ZnSnSe2 (Pm)

ZnSnSe2 was modelled from CdSnO2 (Pm; itself made from SnO by substitution) by replacing Cd by Zn, then replacing O by Se.

How was it computed?
Structure relaxed by PBEsol in the program VASP. Also run on that structure: the hybrid HSE06@PBE (GPAW) and mBJ (VASP). Relaxed separately: the machine-learned potential MACE-MPA-0.

Computing times, on virtual CPUs of a shared server
Method | k-points | One run
PBEsol (VASP) | 5×7×7 | not given
mBJ (VASP) | 5×7×7 | not given
HSE06@PBE (GPAW) | 3×4×4 | 2.4 min on 2 CPUs
MACE-MPA-0 | n/a | under 1 s on 1 CPU
One run is the wall time to compute the 4-atom cell from scratch, at fixed geometry with those k-points, plus any analysis of its bands, orbitals and charges, which differs between methods.

The HSE06@PBE k-mesh misses a band edge, which was reached by a step of 0.35 eV along the PBEsol bands.

Where are the atoms?
The crystal is monoclinic (Pm). Its primitive cell in fractional coordinates:
a, b, c = 6.457, 4.122, 4.039 Å; α, β, γ = 90°, 73.01°, 90°
Se 0.2056 0 0.2134
Se 0.7523 0.5 0.8882
Zn 0.9961 0.5 0.2788
Sn 0.546 0 0.6196

Zn has 4 Se at 2.44 to 2.53 Å; Sn has 6 Se at 2.74 to 3.53 Å.

What does the calculation predict?
Property | Method and value
Band gap (eV) | PBEsol gives 0.11, HSE06@PBE gives 0.59, mBJ gives 0.81
Formation energy (eV/atom) | PBEsol gives −0.419, MACE-MPA-0 gives −0.473
Volume per atom (Å³) | PBEsol gives 25.70, MACE-MPA-0 gives 27.66
Bulk modulus (GPa) | PBEsol gives 35
Harmonic-mean electron mass (m_e) | mBJ gives 0.303
Harmonic-mean hole mass (m_e) | mBJ gives 0.47
Shear modulus (GPa) | PBEsol gives 12
Highest TO phonon at Γ (cm⁻¹) | PBEsol gives 210, MACE-MPA-0 gives 185

Local-orbital BLYP in the program SIESTA disagrees on the volume per atom, giving 30.02 Å³.

What is known of its stability?
At 0 K, PBEsol finds no imaginary vibration at the zone centre, though local-orbital BLYP in the program SIESTA finds almost no stiffness against one strain.